Computed properties of In5AlAs2P4 (Pmm2)

In5AlAs2P4 was modelled from In5AlP6 (Pmm2; itself made from InP by substitution) by replacing 33.3% of the P by As in an ordered pattern.

How was it computed?
Structure relaxed by r2SCAN in the program VASP. Also run on that structure: WC (GPAW). Relaxed separately: PBEsol (VASP).

Computing times, on virtual CPUs of a shared Intel Xeon server
Method | k-points | One run
r2SCAN (VASP) | 6×2×4 | not given
r2SCAN (GPAW) | 6×2×4 | 3 min on 8 CPUs
PBEsol (VASP) | 6×2×4 | not given
WC (GPAW) | 6×2×4 | 2.8 min on 2 CPUs
One run is the wall time to compute the 12-atom cell from scratch, at fixed geometry with those k-points, plus any analysis of its bands, orbitals and charges, which differs between methods.

The formation energy's elemental references include orthorhombic P.

Where are the atoms?
The crystal is orthorhombic, Pmm2 (No. 25), with a = 4.173 Å, b = 12.507 Å, c = 5.890 Å. Its sites are Al 1d (1/2, 1/2, 0.514); As 1b (0, 1/2, 0.283), 1c (1/2, 0, 0.742); P 2h (1/2, 0.3439, 0.743), 2g (0, 0.1705, 0.244); In 1a (0, 0, 0.008), 2h (1/2, 0.1755, 0.494), 2g (0, 0.3374, 0.996).

What does the calculation predict?
Property | r2SCAN | PBEsol | WC
Band gap (eV) | 1.00 | 0.51 | 0.42
Formation energy (eV/atom) | −0.423 | −0.245 | n/a
Volume per atom (Å³) | 25.62 | 25.37 | n/a
Bulk modulus (GPa) | n/a | 66 | n/a

In r2SCAN the gap is direct; the valence edge is mainly As p and P p; the conduction edge is mainly In s and P s.

What is known of its stability?
At 0 K, PBEsol finds no imaginary vibration at the zone centre.